Relaxed structures from a DFT study of Br on O's site in SiO2 (P3221)

They can include metastable forms and reference structures, such as a clean host or a free molecule. Learned potentials proposed many of the starting structures, and made any amorphous part.

A periodic cell (BrO47Si24, charge +1), relaxed in r2SCAN:
72
Lattice="-4.9196 -8.521 0 -9.8392 0 0 0 0 -10.8317" pbc="T T T"
Si -6.087 -2.041 -10.813
O -7.022 -6.334 -10.451
O -11.945 -6.041 -10.244
O -4.61 -1.833 -10.191
O -9.488 -1.67 -10.16
O -4.536 -6.799 -9.652
O -2.097 -2.485 -9.712
O -9.485 -6.738 -9.646
O -7.071 -2.51 -9.615
Si -6.074 -6.853 -9.286
Si -3.547 -2.269 -9.072
Si -10.971 -6.513 -9.04
Si -8.526 -2.211 -8.98
O -6.543 -8.084 -8.405
O -11.495 -7.887 -8.382
O -3.974 -3.683 -8.371
O -9.117 -3.573 -8.347
O -10.965 -5.378 -7.895
O -3.545 -1.185 -7.873
Br -6.599 -5.161 -7.818
O -8.415 -1.119 -7.795
Si -12.437 -8.445 -7.193
Si -10.052 -4.245 -7.21
Si -2.621 -0.057 -7.199
Si -4.829 -3.983 -7.066
O -8.453 -7.382 -6.621
O -13.408 -7.282 -6.622
O -11.003 -3.126 -6.555
O -5.729 -2.791 -6.537
O -9.124 -4.909 -6.059
O -1.716 -0.634 -6.004
O -6.594 -0.425 -5.957
O -4.108 -4.823 -5.943
Si -8.575 -6.289 -5.417
Si -3.624 -6.267 -5.365
Si -1.186 -2.024 -5.372
Si -6.012 -1.772 -5.301
O -7.116 -6.035 -4.774
O -9.555 -1.786 -4.765
O -12.012 -6.045 -4.727
O -4.592 -1.554 -4.584
O -9.556 -6.814 -4.257
O -4.663 -6.801 -4.256
O -7.059 -2.449 -4.283
O -2.185 -2.555 -4.222
Si -10.994 -6.551 -3.577
Si -6.127 -6.572 -3.611
Si -8.524 -2.279 -3.622
Si -3.617 -2.304 -3.528
O -6.683 -7.961 -3.001
O -9.003 -3.694 -3.014
O -4.238 -3.701 -3.017
O -11.508 -7.939 -2.942
O -6.05 -5.483 -2.418
O -10.906 -5.414 -2.428
O -8.47 -1.187 -2.433
O -3.466 -1.34 -2.253
Si -9.938 -4.268 -1.827
Si -5.126 -4.311 -1.808
Si -2.627 -0.058 -1.784
Si -7.531 -0.046 -1.792
O -8.622 -7.501 -1.232
O -13.395 -7.41 -1.175
O -10.805 -3.07 -1.18
O -6.053 -3.176 -1.133
O -9 -4.922 -0.675
O -4.155 -4.905 -0.647
O -6.608 -0.654 -0.614
O -1.616 -0.54 -0.603
Si -8.58 -6.36 -0.099
Si -13.404 -6.271 -0.041
Si -10.916 -1.954 -0.019

A periodic cell (BrO47Si24, charge -1), relaxed in r2SCAN:
72
Lattice="-4.9196 -8.521 0 -9.8392 0 0 0 0 -10.8317" pbc="T T T"
Si -8.341 -6.136 -10.695
Si -6.014 -2.169 -10.714
O -11.905 -6.21 -10.494
O -9.359 -2.043 -10.229
O -4.541 -1.762 -10.195
O -7.006 -5.673 -9.921
O -2.051 -2.754 -9.914
O -9.461 -6.607 -9.625
O -4.541 -6.518 -9.63
O -6.946 -2.697 -9.484
Si -11.007 -6.481 -9.177
Si -3.386 -2.249 -9.15
Si -8.45 -2.399 -8.939
Si -5.844 -5.989 -8.788
O -11.487 -7.847 -8.459
O -3.903 -3.579 -8.445
O -11.181 -5.245 -8.156
O -9.104 -3.676 -8.199
O -3.014 -0.966 -8.24
O -6.369 -7.338 -8.02
O -8.41 -1.13 -7.936
Si -5 -4.196 -7.376
Si -12.419 -8.475 -7.292
Si -7.345 -8.355 -7.248
Si -10.252 -4.308 -7.23
O -5.463 -2.707 -6.766
O -8.581 -7.556 -6.586
O -13.354 -7.35 -6.636
O -11.088 -3.074 -6.611
O -4.05 -4.853 -6.2
Br -7.111 -4.768 -6.211
O -1.578 -0.555 -6.07
O -6.582 -0.517 -6.107
O -9.787 -5.217 -5.983
Si -3.872 -6.274 -5.487
Si -5.871 -1.818 -5.49
Si -8.963 -6.52 -5.397
Si -10.963 -1.962 -5.443
O -9.44 -1.873 -4.897
O -5.222 -6.774 -4.77
O -4.507 -1.472 -4.694
O -10.191 -7.204 -4.587
O -12.582 -6.129 -4.346
O -6.9 -2.378 -4.348
O -7.878 -6.523 -4.166
O -2.082 -2.361 -4.204
Si -6.355 -6.565 -3.656
Si -8.399 -2.353 -3.749
Si -11.282 -6.676 -3.566
Si -3.536 -2.073 -3.56
O -8.849 -3.795 -3.172
O -4.144 -3.449 -2.986
O -11.645 -7.957 -2.677
O -6.275 -7.89 -2.732
O -6.033 -5.272 -2.736
O -10.736 -5.511 -2.595
O -8.477 -1.346 -2.478
O -3.396 -1.012 -2.346
Si -9.79 -4.369 -1.986
Si -5.035 -4.291 -1.946
Si -7.661 -0.229 -1.657
Si -7.281 -8.511 -1.642
O -10.71 -3.18 -1.385
O -13.613 -7.732 -0.964
O -4.025 -5.119 -1.005
O -5.921 -3.308 -1.024
O -8.097 -7.361 -0.877
O -8.889 -4.905 -0.754
O -1.445 -0.738 -0.564
O -6.715 -0.872 -0.523
Si -13.457 -6.379 -0.094
Si -10.794 -2.194 -0.111

A periodic cell (BrO47Si24, atomic moments summing to 0.6 μB), relaxed in r2SCAN:
72
Lattice="-4.9196 -8.521 0 -9.8392 0 0 0 0 -10.8317" pbc="T T T"
Si -8.41 -6.31 -10.798
Si -6.135 -2.104 -10.8
O -11.892 -6.197 -10.369
O -6.911 -6.157 -10.234
O -4.663 -1.807 -10.221
O -9.456 -1.692 -10.14
O -4.454 -7.167 -9.878
O -2.129 -2.464 -9.851
O -9.432 -6.68 -9.592
O -7.098 -2.563 -9.587
Si -5.788 -6.614 -9.114
Si -10.962 -6.55 -9.094
Si -3.544 -2.208 -9.138
Si -8.542 -2.24 -8.939
O -11.449 -7.925 -8.394
O -3.974 -3.596 -8.4
O -6.403 -7.861 -8.265
O -9.272 -3.549 -8.339
O -3.442 -1.023 -8.056
O -11.095 -5.379 -7.982
O -8.354 -1.174 -7.737
Br -6.801 -4.706 -7.415
Si -12.394 -8.455 -7.193
Si -7.491 -8.459 -7.249
Si -10.225 -4.25 -7.238
Si -4.802 -3.894 -7.059
O -13.37 -7.294 -6.645
O -8.475 -7.328 -6.641
O -11.199 -3.14 -6.593
O -5.226 -2.505 -6.406
O -9.355 -4.922 -6.047
O -4.046 -4.828 -6.017
O -1.8 -0.625 -6.005
O -6.569 -0.367 -5.918
Si -8.668 -6.259 -5.44
Si -3.667 -6.269 -5.404
Si -1.337 -2.042 -5.402
Si -5.969 -1.696 -5.237
O -9.69 -1.912 -4.796
O -7.265 -5.948 -4.707
O -12.128 -6.075 -4.605
O -7.154 -2.546 -4.533
O -4.806 -6.803 -4.4
O -9.631 -6.857 -4.31
O -2.362 -2.526 -4.259
O -4.794 -1.411 -4.187
Si -6.214 -6.567 -3.652
Si -8.56 -2.384 -3.748
Si -11.019 -6.6 -3.557
Si -3.69 -2.273 -3.388
O -6.763 -7.974 -3.074
O -8.965 -3.786 -3.062
O -11.419 -8.041 -2.967
O -4.258 -3.714 -2.938
O -8.437 -1.263 -2.59
O -10.85 -5.485 -2.393
O -6.041 -5.548 -2.409
O -3.367 -1.388 -2.088
Si -7.525 -0.136 -1.893
Si -5.13 -4.393 -1.754
Si -9.859 -4.337 -1.825
Si -2.534 -0.056 -1.741
O -13.353 -7.421 -1.414
O -10.7 -3.109 -1.198
O -8.437 -7.494 -1.07
O -6.077 -3.275 -1.082
O -8.896 -4.941 -0.675
O -6.71 -0.761 -0.65
O -1.399 -0.532 -0.699
O -4.145 -5.01 -0.628
Si -13.373 -6.429 -0.143
Si -10.846 -1.962 -0.066

A periodic cell (BrO47Si24, atomic moments summing to 0.5 μB), relaxed in r2SCAN:
72
Lattice="-4.9196 -8.521 0 -9.8392 0 0 0 0 -10.8317" pbc="T T T"
O -7.015 -6.26 -10.496
O -4.604 -1.964 -10.282
O -11.965 -6.007 -10.228
O -9.444 -1.685 -10.21
O -2.067 -2.432 -9.755
O -9.502 -6.75 -9.713
O -4.577 -6.78 -9.688
O -7.075 -2.583 -9.683
Si -6.111 -6.678 -9.227
Si -10.969 -6.533 -9.067
Si -3.535 -2.281 -9.131
Si -8.51 -2.268 -9.027
O -6.57 -8.035 -8.49
O -11.499 -7.926 -8.451
O -9.161 -3.606 -8.414
O -3.85 -3.641 -8.307
O -3.605 -1.094 -8.022
O -10.919 -5.451 -7.871
Br -6.513 -5.122 -7.801
O -8.366 -1.201 -7.822
Si -2.637 -0.023 -7.306
Si -12.417 -8.493 -7.245
Si -10.014 -4.286 -7.226
O -13.406 -7.358 -6.671
Si -4.117 -3.506 -6.693
O -8.485 -7.406 -6.638
O -10.968 -3.179 -6.546
O -5.586 -2.809 -6.462
O -9.079 -4.902 -6.062
O -1.741 -0.669 -6.13
O -6.567 -0.435 -6.003
O -4.112 -4.921 -5.937
Si -8.533 -6.297 -5.454
Si -13.448 -6.34 -5.417
Si -1.213 -2.016 -5.423
Si -5.998 -1.769 -5.305
O -11.983 -6.152 -4.778
O -7.071 -6.082 -4.818
O -9.595 -1.741 -4.79
O -4.66 -1.454 -4.457
O -4.622 -6.913 -4.291
O -9.509 -6.792 -4.264
O -7.103 -2.435 -4.34
O -2.206 -2.487 -4.238
Si -6.083 -6.629 -3.671
Si -8.551 -2.244 -3.664
Si -10.96 -6.566 -3.608
Si -3.626 -2.26 -3.507
O -6.677 -7.999 -3.054
O -9.025 -3.657 -3.047
O -4.22 -3.687 -3.047
O -11.445 -7.941 -2.921
O -5.989 -5.533 -2.488
O -10.924 -5.385 -2.494
O -8.468 -1.15 -2.477
O -3.428 -1.352 -2.2
Si -9.959 -4.25 -1.871
Si -5.107 -4.343 -1.861
Si -7.503 -0.047 -1.801
Si -2.593 -0.043 -1.794
O -8.582 -7.474 -1.267
O -13.347 -7.414 -1.165
O -6.087 -3.232 -1.22
O -10.816 -3.048 -1.218
O -9.031 -4.914 -0.723
O -4.132 -4.909 -0.698
O -6.592 -0.715 -0.647
O -1.546 -0.502 -0.647
Si -8.557 -6.331 -0.126
Si -10.884 -1.921 -0.058
Si -13.423 -6.271 -0.031
Si -6.092 -2.123 -0.042

A periodic cell (BrO47Si24, charge -1), relaxed in r2SCAN:
72
Lattice="-4.9196 -8.521 0 -9.8392 0 0 0 0 -10.8317" pbc="T T T"
Si -13.468 -6.395 -10.819
Si -5.971 -1.983 -10.81
Si -0.97 -1.643 -10.759
O -6.984 -6.799 -10.409
O -4.468 -1.774 -10.268
O -9.191 -1.657 -10.314
O -12.001 -6.1 -10.218
Si -5.975 -7.952 -9.717
O -4.531 -7.114 -9.702
O -9.506 -6.791 -9.691
O -2.005 -2.336 -9.634
O -6.871 -2.363 -9.523
Si -10.95 -6.478 -9.058
Si -3.478 -2.168 -9.044
Si -8.384 -2.109 -9.011
O -9.054 -3.433 -8.384
O -11.42 -7.799 -8.266
O -3.941 -3.552 -8.331
O -6.378 -8.067 -8.113
Br -6.493 -5.216 -8.112
O -10.903 -5.256 -8.009
O -3.596 -1.027 -7.893
O -8.39 -1.006 -7.812
Si -10.021 -4.115 -7.303
Si -5.008 -4.001 -7.213
Si -7.541 -8.513 -7.118
Si -12.422 -8.362 -7.14
O -5.933 -2.775 -6.728
O -8.457 -7.299 -6.554
O -11.005 -3.036 -6.617
O -13.347 -7.184 -6.548
O -9.137 -4.765 -6.123
O -4.234 -4.728 -5.984
O -6.641 -0.429 -5.894
O -1.921 -0.675 -5.827
Si -8.595 -6.121 -5.453
Si -6.118 -1.877 -5.414
Si -3.702 -6.123 -5.345
Si -1.273 -2.058 -5.334
O -7.166 -5.77 -4.787
O -4.653 -1.858 -4.772
O -9.657 -1.812 -4.69
O -12.149 -5.864 -4.572
O -7.157 -2.54 -4.375
O -4.782 -6.715 -4.296
O -9.627 -6.58 -4.305
O -2.236 -2.717 -4.211
Si -6.246 -6.465 -3.656
Si -3.71 -2.452 -3.611
Si -8.558 -2.295 -3.604
Si -11.022 -6.386 -3.522
O -6.955 -7.843 -3.235
O -11.431 -7.847 -2.965
O -4.249 -3.818 -2.945
O -9.007 -3.648 -2.875
O -3.75 -1.292 -2.514
O -8.356 -1.137 -2.511
O -6.124 -5.504 -2.359
O -10.88 -5.343 -2.298
Si -2.747 -0.135 -2.026
Si -7.443 -0.005 -1.837
Si -5.16 -4.375 -1.72
Si -9.863 -4.251 -1.617
O -13.342 -7.391 -1.257
O -1.546 -0.868 -1.284
O -8.679 -7.66 -1.25
O -6.023 -3.165 -1.089
O -10.644 -3.143 -0.803
O -8.792 -5.076 -0.692
O -6.516 -0.627 -0.668
O -4.254 -5.01 -0.547
Si -8.482 -6.546 -0.094

A periodic cell (BrO47Si24, charge -1), relaxed in r2SCAN:
72
Lattice="-4.9196 -8.521 0 -9.8392 0 0 0 0 -10.8317" pbc="T T T"
Si -6.147 -2.11 -10.757
Si -8.345 -6.129 -10.651
O -11.872 -6.263 -10.51
O -9.478 -1.694 -10.173
O -2.192 -2.505 -10.082
O -4.737 -1.681 -10.109
O -6.919 -5.816 -9.977
O -4.491 -6.783 -9.725
O -7.162 -2.703 -9.639
O -9.452 -6.524 -9.528
Si -11.025 -6.522 -9.156
Si -3.49 -2.165 -9.182
Si -8.596 -2.324 -8.974
Si -5.716 -6.118 -8.841
O -11.479 -7.922 -8.482
O -3.881 -3.573 -8.527
O -9.508 -3.543 -8.412
O -3.093 -0.925 -8.224
O -11.33 -5.342 -8.088
O -6.292 -7.406 -7.988
O -8.36 -1.217 -7.824
Si -4.935 -4.211 -7.42
Si -10.422 -4.278 -7.286
Si -7.444 -0.01 -7.265
Si -7.349 -8.351 -7.244
Br -7.233 -4.378 -6.996
O -13.315 -7.421 -6.606
O -8.532 -7.448 -6.603
O -11.283 -3.13 -6.551
O -5.136 -2.693 -6.634
O -4.115 -4.939 -6.19
O -9.693 -5.102 -6.092
O -6.465 -0.507 -6.087
O -1.643 -0.581 -6.039
Si -8.828 -6.334 -5.476
Si -3.747 -6.312 -5.47
Si -5.801 -1.84 -5.461
Si -1.225 -2.001 -5.409
O -9.517 -1.988 -4.934
O -7.484 -5.951 -4.658
O -4.968 -6.811 -4.538
O -12.299 -6.095 -4.516
O -6.947 -2.528 -4.509
O -4.599 -1.403 -4.472
O -9.791 -6.971 -4.358
O -2.147 -2.339 -4.127
Si -8.403 -2.388 -3.827
Si -6.303 -6.477 -3.711
Si -11.105 -6.576 -3.545
Si -3.596 -2.122 -3.449
O -8.815 -3.779 -3.107
O -6.796 -7.842 -3.016
O -4.167 -3.562 -2.998
O -11.472 -7.939 -2.786
O -8.41 -1.246 -2.677
O -6.005 -5.385 -2.557
O -10.787 -5.397 -2.482
O -3.486 -1.177 -2.136
Si -9.771 -4.287 -1.898
Si -5.045 -4.296 -1.86
Si -7.608 -0.144 -1.824
Si -7.462 -8.463 -1.693
O -13.548 -7.55 -1.268
O -10.617 -3.031 -1.342
O -5.955 -3.22 -1.084
O -8.289 -7.364 -0.868
O -4.04 -4.996 -0.816
O -1.373 -0.51 -0.753
O -8.874 -4.854 -0.676
O -6.806 -0.803 -0.596
Si -10.834 -1.954 -0.162
Si -13.42 -6.39 -0.144

A periodic cell (BrO107Si54, charge +1), relaxed in r2SCAN:
162
Lattice="7.3794 -4.2605 -10.8317 0 8.521 -10.8317 7.3794 4.2605 10.8317" pbc="T T T"
O 8.722 5.475 -17.463
O 5.671 3.64 -16.845
Si 6.222 2.26 -16.205
O 7.674 2.518 -15.561
O 7.662 6.032 -15.107
Si 11.18 6.172 -14.472
Si 8.678 1.985 -14.41
Si 6.203 6.259 -14.447
O 10.619 4.792 -13.867
O 8.141 0.6 -13.776
O 5.694 4.877 -13.798
O 11.248 7.26 -13.283
O 6.279 7.39 -13.301
O 8.754 3.077 -13.22
Si 7.201 -0.01 -12.611
Si 9.703 4.249 -12.649
Si 4.762 4.262 -12.626
O 6.267 1.125 -11.951
O 3.827 5.407 -11.986
O 8.782 5.421 -12.038
O 5.712 3.65 -11.468
O 10.673 3.694 -11.483
O 3.261 7.92 -11.488
O 8.169 7.919 -11.516
O 13.035 7.93 -11.453
O 8.129 -0.637 -11.434
Si 8.693 6.537 -10.871
Si 6.215 2.27 -10.811
Si 3.767 6.537 -10.832
Si 13.586 6.536 -10.83
O 7.69 2.475 -10.186
O 5.228 6.775 -10.197
O 10.147 6.777 -10.211
O 7.769 -2.6 -9.678
O 10.205 1.83 -9.687
O 7.692 6.024 -9.709
O 12.598 6.028 -9.657
O 2.753 6.061 -9.668
O 5.214 1.807 -9.625
Si 6.234 -2.63 -9.3
Si 8.753 2.06 -9.057
Si 3.76 2.08 -8.971
Si 11.126 6.244 -9.043
Si 1.296 6.291 -9.024
Si 6.245 6.278 -9.046
O 8.327 0.638 -8.368
O 5.715 4.904 -8.383
O 10.608 4.855 -8.42
O 13.11 8.928 -8.428
O 8.211 9.141 -8.413
O 3.259 9.162 -8.376
O 8.75 3.14 -7.86
O 1.358 7.423 -7.869
O 6.327 7.395 -7.883
Br 5.73 -0.909 -7.846
O 3.876 3.151 -7.77
O 11.16 7.327 -7.835
Si 9.689 4.289 -7.219
Si 4.769 4.361 -7.192
Si 12.12 8.445 -7.205
Si 7.26 8.544 -7.249
Si 2.296 8.564 -7.225
Si 7.485 0.293 -7.069
O 11.19 1.16 -6.559
O 8.756 5.44 -6.589
O 13.672 5.43 -6.559
O 3.805 5.518 -6.622
O 6.323 9.707 -6.642
O 11.244 9.676 -6.645
O 6.57 1.457 -6.508
O 3.194 -0.641 -6.063
O 10.622 3.674 -6.055
O 8.186 7.945 -6.067
O 8.24 -0.558 -5.977
O 0.772 3.658 -6.041
O 5.698 3.849 -5.964
O 3.183 7.975 -6.008
Si 3.737 -2.027 -5.433
Si 8.709 -2.007 -5.396
Si 1.281 2.276 -5.388
Si 11.136 2.292 -5.403
Si 3.732 6.581 -5.402
Si 8.688 6.557 -5.418
Si 6.282 2.513 -5.299
O 5.191 -1.773 -4.78
O 10.173 -1.802 -4.782
O 2.75 2.512 -4.767
O 12.594 2.518 -4.76
O 5.195 6.802 -4.764
O 10.151 6.769 -4.771
O 7.695 2.771 -4.589
O 5.235 1.842 -4.277
O 7.672 6.072 -4.262
O 5.253 10.215 -4.293
O 10.125 10.206 -4.291
O 10.113 1.813 -4.246
O 2.748 6.019 -4.248
O 12.603 6.01 -4.214
Si 3.771 2.029 -3.615
Si 13.581 2 -3.59
Si 6.211 6.284 -3.618
Si 11.136 6.263 -3.594
Si 8.681 10.497 -3.627
Si 8.697 2.075 -3.524
O 3.295 0.618 -2.998
O 13.038 0.612 -2.969
O 8.114 0.663 -3.008
O 5.713 4.878 -2.996
O 10.603 4.877 -2.964
O 8.143 9.131 -2.968
O 8.795 11.632 -2.481
O 3.83 3.134 -2.435
O 13.641 3.105 -2.412
O 6.271 7.377 -2.426
O 11.202 7.373 -2.423
O 8.817 3.085 -2.274
Si 2.349 -0.004 -1.845
Si 7.211 0.018 -1.829
Si 12.097 -0.047 -1.836
Si 4.784 4.279 -1.814
Si 7.21 8.526 -1.796
Si 9.749 4.28 -1.734
O 11.037 1.046 -1.271
O 1.413 1.156 -1.214
O 6.271 1.15 -1.17
O 3.868 5.444 -1.18
O 6.283 9.693 -1.173
O 8.838 5.423 -1.068
O 10.756 3.641 -0.631
O 5.719 3.662 -0.648
O 8.138 7.918 -0.622
Si 11.111 2.163 -0.11
Si 1.366 2.251 -0.037
Si 6.242 2.276 -0.012
Si 3.832 6.572 -0.026
Si 8.709 6.574 0.057
O 12.67 2.152 0.367
O 2.798 2.511 0.633
O 7.721 2.491 0.597
O 5.289 6.786 0.62
O 7.663 11.057 0.646
O 10.154 6.885 0.705
O 5.259 1.791 1.178
O 10.193 1.781 1.159
O 7.725 6.049 1.228
Si 3.797 2.019 1.813
Si 8.709 2.009 1.778
Si 6.246 6.286 1.825
O 5.699 4.911 2.465
O 10.578 4.962 2.491
O 8.159 9.171 2.462
O 8.747 3.14 2.929
O 3.829 3.148 2.967
O 6.278 7.412 2.983
Si 4.763 4.288 3.626
Si 9.638 4.285 3.623
Si 7.225 8.547 3.625
O 8.696 5.399 4.294
O 5.684 3.656 4.794
Si 6.239 2.264 5.389
O 7.691 2.505 6.043
O 7.67 6.037 6.62

A periodic cell (BrO107Si54, charge -1), relaxed in r2SCAN:
162
Lattice="7.3794 -4.2605 -10.8317 0 8.521 -10.8317 7.3794 4.2605 10.8317" pbc="T T T"
O 5.951 5.338 -18.888
O 8.8 5.386 -17.375
O 5.66 3.686 -16.888
Si 6.221 2.31 -16.29
O 7.687 2.555 -15.656
O 7.175 6.025 -15.457
O 4.523 6.416 -15.021
Si 8.648 2.012 -14.477
Si 5.976 6.146 -14.398
Si 10.906 6.348 -14.403
O 8.058 0.643 -13.872
O 10.546 4.918 -13.763
O 5.891 4.738 -13.591
O 8.724 3.092 -13.278
O 6.295 7.316 -13.332
O 11.167 7.441 -13.233
Si 7.226 -0.025 -12.66
Si 4.783 4.166 -12.562
Si 9.648 4.235 -12.619
O 3.86 5.36 -11.992
O 6.318 1.062 -11.897
O 8.704 5.338 -11.92
O 8.281 -0.681 -11.633
O 3.315 7.89 -11.553
O 10.662 3.618 -11.535
O 13.12 7.822 -11.477
O 8.154 7.868 -11.518
O 5.551 3.493 -11.319
Si 3.811 6.524 -10.872
Si 8.691 6.517 -10.817
Si 6.2 2.153 -10.713
O 7.669 2.507 -10.151
O 5.278 6.777 -10.249
O 10.173 6.753 -10.226
O 7.734 -2.492 -9.783
O 10.227 1.77 -9.767
O 12.63 5.931 -9.66
O 2.821 6.058 -9.676
O 7.721 6.086 -9.599
O 5.215 1.585 -9.549
Si 8.786 2.004 -9.08
Si 1.356 6.251 -9.033
Si 6.228 6.305 -9.03
Si 11.213 6.376 -9.042
Si 6.492 -1.872 -8.888
Si 3.749 1.917 -8.93
O 8.364 0.569 -8.532
O 5.671 4.923 -8.425
O 3.264 9.15 -8.388
O 8.169 9.158 -8.381
O 10.671 5.133 -8.187
O 11.461 7.683 -8.157
O 8.926 3.17 -7.974
O 1.395 7.391 -7.89
O 6.24 7.441 -7.881
O 3.892 3.086 -7.821
Si 7.244 -0.022 -7.467
Si 4.795 4.283 -7.228
Si 9.716 4.314 -7.183
Si 2.332 8.525 -7.223
Si 7.219 8.547 -7.221
Si 12.254 8.737 -7.232
O 6.789 1.508 -6.86
O 11.161 1.188 -6.645
O 3.823 5.399 -6.585
O 13.683 5.474 -6.647
O 11.086 9.622 -6.583
O 8.657 5.33 -6.512
O 6.315 9.691 -6.539
Br 5.148 -0.551 -6.445
O 8.177 -0.622 -6.255
O 5.785 3.769 -6.067
O 3.268 7.891 -6.07
O 8.134 7.854 -6.092
O 0.72 3.693 -6.003
O 10.629 3.668 -6.009
Si 8.448 -1.983 -5.47
Si 6.381 2.354 -5.548
Si 1.236 2.277 -5.417
Si 11.132 2.251 -5.428
Si 3.761 6.51 -5.412
Si 8.658 6.504 -5.398
Si 10.778 10.65 -5.377
O 2.757 2.411 -4.897
O 12.605 2.444 -4.796
O 10.146 6.696 -4.808
O 7.727 2.636 -4.692
O 5.211 6.735 -4.741
O 9.612 9.885 -4.552
O 9.675 -1.68 -4.473
O 5.284 1.789 -4.464
O 4.813 10.35 -4.49
O 10.15 1.712 -4.262
O 2.736 6.014 -4.262
O 12.625 6.023 -4.287
O 7.693 6.071 -4.182
Si 3.83 1.947 -3.771
Si 8.708 1.998 -3.592
Si 13.582 1.989 -3.591
Si 6.208 6.201 -3.585
Si 11.163 6.237 -3.64
Si 8.446 10.407 -3.615
O 3.328 0.567 -3.088
O 8.116 0.626 -2.992
O 5.741 4.762 -3.043
O 10.683 4.852 -2.962
O 13.065 0.616 -2.931
O 7.938 9.041 -2.941
O 3.856 3.053 -2.579
O 11.211 7.365 -2.484
O 8.897 11.5 -2.512
O 8.875 3.052 -2.363
O 13.609 3.122 -2.438
O 6.2 7.216 -2.324
Si 2.392 -0.065 -1.926
Si 7.198 -0.055 -1.852
Si 4.782 4.175 -1.885
Si 9.782 4.237 -1.766
Si 12.163 0.007 -1.736
Si 7.13 8.392 -1.728
O 1.418 1.054 -1.281
O 6.2 1.039 -1.208
O 3.892 5.362 -1.247
O 8.82 5.377 -1.148
O 6.212 9.552 -1.108
O 11.363 1.181 -0.976
O 5.688 3.555 -0.7
O 10.734 3.691 -0.583
O 8.164 7.848 -0.609
Si 1.37 2.191 -0.122
Si 6.22 2.173 -0.062
Si 3.846 6.501 -0.098
Si 8.732 6.478 0.03
Si 6.24 10.704 0.013
Si 11.268 2.35 0.15
O 7.731 2.346 0.465
O 2.856 2.391 0.491
O 5.303 6.781 0.542
O 7.714 10.937 0.62
O 10.184 6.715 0.693
O 12.675 2.697 0.844
O 5.286 1.747 1.19
O 7.716 5.98 1.182
O 10.186 1.876 1.263
Si 3.784 1.986 1.748
Si 8.654 2.01 1.749
Si 6.245 6.288 1.763
O 5.644 4.931 2.372
O 8.249 9.129 2.474
O 10.445 4.883 2.581
O 8.468 3.219 2.801
O 3.783 3.159 2.86
O 6.307 7.424 2.915
Si 4.701 4.306 3.518
Si 9.383 4.248 3.641
Si 7.236 8.555 3.599
O 8.493 5.471 4.207
O 5.64 3.685 4.672
O 9.921 3.451 4.945
Si 6.025 2.305 5.403
O 7.288 2.585 6.343
O 7.688 6.057 6.647
